Relaxed structures: RbCdF3

In RbCdF3, a fraction x of the Rb atoms was replaced by K. Every composition used one cell of 10 atoms with 2 of these sites, and the atoms and the lattice relaxed.

RbCdF3 (Pm-3m), relaxed in AM05 (Quantum ESPRESSO):
{"group": "Pm-3m", "cell": {"a": 4.453}, "sites": [["Cd", "1b", 0.5, 0.5, 0.5], ["F", "3c", 0, 0.5, 0.5], ["Rb", "1a", 0, 0, 0]]}

RbCdF3 (Pm-3m), relaxed in r2SCAN+D3(BJ) (GPAW):
{"group": "Pm-3m", "cell": {"a": 4.401}, "sites": [["Cd", "1b", 0.5, 0.5, 0.5], ["F", "3c", 0, 0.5, 0.5], ["Rb", "1a", 0, 0, 0]]}

KRbCd2F6 (Fm-3m), unstable to distortion according to a learned potential, relaxed in PBEsol (VASP):
{"group": "Fm-3m", "cell": {"a": 8.82}, "sites": [["Cd", "8c", 0.25, 0.25, 0.25], ["F", "24d", 0, 0.25, 0.25], ["K", "4a", 0, 0, 0], ["Rb", "4b", 0, 0, 0.5]]}

KRbCd2F6 (Fm-3m), unstable to distortion according to a learned potential, relaxed in AM05 (Quantum ESPRESSO):
{"group": "Fm-3m", "cell": {"a": 8.876}, "sites": [["Cd", "8c", 0.25, 0.25, 0.25], ["F", "24d", 0, 0.25, 0.25], ["K", "4a", 0, 0, 0], ["Rb", "4b", 0, 0, 0.5]]}

KRbCd2F6 (Fm-3m), unstable to distortion according to a learned potential, relaxed in r2SCAN+D3(BJ) (GPAW):
{"group": "Fm-3m", "cell": {"a": 8.773}, "sites": [["Cd", "8c", 0.25, 0.25, 0.25], ["F", "24d", 0, 0.25, 0.25], ["K", "4a", 0, 0, 0], ["Rb", "4b", 0, 0, 0.5]]}

KCdF3 (Pm-3m), relaxed in AM05 (Quantum ESPRESSO):
{"group": "Pm-3m", "cell": {"a": 4.423}, "sites": [["Cd", "1b", 0.5, 0.5, 0.5], ["F", "3c", 0, 0.5, 0.5], ["K", "1a", 0, 0, 0]]}
